Relaxed structures: LaY4N5

In LaY4N5, one N atom in 15 (site 2 of 3) was replaced by O or Se. All runs used one cell of 30 atoms, in which the atoms and the lattice relaxed.

O substituting for N (site 2 of 3) in LaY4N5 (R-3m), 1 in 15, relaxed in PBE:
30
Lattice="0 6.08 -0.0009 -5.268 -3.04 0.0005 0 -2.0289 14.447" pbc="T T T"
Y -3.512 -2.027 1.415
Y -1.756 1.013 1.433
Y 0 4.053 1.432
N -1.755 -1.013 2.786
N -3.512 2.024 2.788
N -0.001 2.027 2.786
Y -5.266 -3.04 4.227
Y -3.512 0 4.227
Y -1.758 3.04 4.226
N -3.512 -2.025 5.614
N -1.755 1.011 5.616
N -0.001 4.051 5.615
La -1.756 -1.014 7.196
La -3.512 2.026 7.22
La 0 2.026 7.196
N -3.512 -0.002 8.881
N 0 -0.001 8.882
N -1.756 3.039 8.882
Y -3.512 -1.994 10.195
Y -1.726 0.994 10.195
Y -0.03 4.034 10.194
N -5.267 -1.015 11.649
N -1.757 -1.015 11.649
O -3.512 2.025 11.65
Y -3.512 -0.039 13.065
Y -0.032 0.016 13.065
Y -1.724 3.056 13.064
N -3.512 -2.028 14.408
N -1.755 1.011 14.407
N -0.001 4.051 14.406

Se substituting for N (site 2 of 3) in LaY4N5 (R-3m), 1 in 15, relaxed in PBE:
30
Lattice="0 6.1726 -0.0007 -5.3474 -3.0863 0.0003 0 -2.0591 14.6102" pbc="T T T"
N -5.342 -3.084 0.051
N -3.565 -0.005 0.052
N -1.788 3.088 0.05
Y -3.565 -2.055 1.441
Y -1.781 1.026 1.525
Y -0.002 4.113 1.525
N -1.776 -1.026 2.848
N -0.006 2.06 2.848
N -3.565 2.051 2.858
Y -5.337 -3.086 4.279
Y -3.565 -0.002 4.278
Y -1.792 3.086 4.278
N -3.565 -2.054 5.655
N -1.774 1.026 5.664
N -0.008 4.113 5.664
La -1.783 -1.028 7.204
La 0 2.058 7.204
La -3.565 2.055 7.293
N -5.343 -3.09 8.88
N -3.565 0.006 8.881
N -1.787 3.082 8.88
Y -3.565 -1.882 10.208
Y -1.63 0.94 10.208
Y -0.152 4.026 10.208
N -1.781 -1.03 11.78
Se -3.565 2.057 11.766
N -0.001 2.056 11.78
Y -3.565 -0.187 13.31
Y -0.161 0.091 13.308
Y -1.621 3.177 13.308
